Relaxed structures: SrCaCo4Ga4

In SrCaCo4Ga4, a fraction x of the Ga atoms was replaced by B. Every composition used one cell of 10 atoms with 4 of these sites, and the atoms and the lattice relaxed.

SrCaCo4Ga4 (F222), relaxed in r2SCAN:
{"group": "F222", "cell": {"a": 5.579, "b": 10.039, "c": 12.549}, "sites": [["Ca", "4d", 0.25, 0.25, 0.75], ["Co", "8g", 0, 0, 0.1135], ["Co", "8h", 0.25, 0.25, 0.1382], ["Ga", "8f", 0, 0.1852, 0], ["Ga", "8i", 0.25, 0.0643, 0.25], ["Sr", "4b", 0, 0, 0.5]]}

SrCaCo4Ga4 (F222), relaxed in PBEsol:
{"group": "F222", "cell": {"a": 5.46, "b": 9.988, "c": 12.597}, "sites": [["Ca", "4d", 0.25, 0.25, 0.75], ["Co", "8g", 0, 0, 0.1116], ["Co", "8h", 0.25, 0.25, 0.14], ["Ga", "8f", 0, 0.1873, 0], ["Ga", "8i", 0.25, 0.0623, 0.25], ["Sr", "4b", 0, 0, 0.5]]}

SrCaCo4Ga3B (C2), relaxed in PBEsol:
{"group": "C2", "cell": {"a": 5.593, "b": 9.584, "c": 6.531, "beta": 113.0}, "sites": [["B", "2b", 0, 0.9235, 0.5], ["Ca", "2b", 0, 0.2432, 0.5], ["Co", "4c", 0.0995, 0.9937, 0.2683], ["Co", "4c", 0.1196, 0.7671, 0.711], ["Ga", "2a", 0, 0.1772, 0], ["Ga", "2a", 0, 0.8191, 0], ["Ga", "2b", 0, 0.5658, 0.5], ["Sr", "2a", 0, 0.4996, 0]]}

SrCaCo4Ga2B2 (C2), relaxed in PBEsol:
{"group": "C2", "cell": {"a": 5.692, "b": 9.263, "c": 6.23, "beta": 116.93}, "sites": [["B", "2a", 0, 0.1744, 0], ["B", "2b", 0, 0.9257, 0.5], ["Ca", "2b", 0, 0.2405, 0.5], ["Co", "4c", 0.0832, 0.011, 0.2416], ["Co", "4c", 0.1563, 0.7599, 0.7369], ["Ga", "2a", 0, 0.814, 0], ["Ga", "2b", 0, 0.5607, 0.5], ["Sr", "2a", 0, 0.4929, 0]]}

SrCaCo4GaB3 (C2), relaxed in PBEsol:
{"group": "C2", "cell": {"a": 5.643, "b": 8.959, "c": 5.924, "beta": 115.68}, "sites": [["B", "2a", 0, 0.1716, 0], ["B", "2a", 0, 0.8277, 0], ["B", "2b", 0, 0.9224, 0.5], ["Ca", "2b", 0, 0.2409, 0.5], ["Co", "4c", 0.0933, 0.996, 0.2313], ["Co", "4c", 0.1448, 0.7628, 0.7704], ["Ga", "2b", 0, 0.5675, 0.5], ["Sr", "2a", 0, 0.5023, 0]]}

SrCaCo4B4 (F222), relaxed in PBEsol:
{"group": "F222", "cell": {"a": 5.599, "b": 8.7, "c": 9.988}, "sites": [["B", "8f", 0, 0.1722, 0], ["B", "8i", 0.25, 0.0755, 0.25], ["Ca", "4d", 0.25, 0.25, 0.75], ["Co", "8g", 0, 0, 0.1282], ["Co", "8h", 0.25, 0.25, 0.124], ["Sr", "4b", 0, 0, 0.5]]}
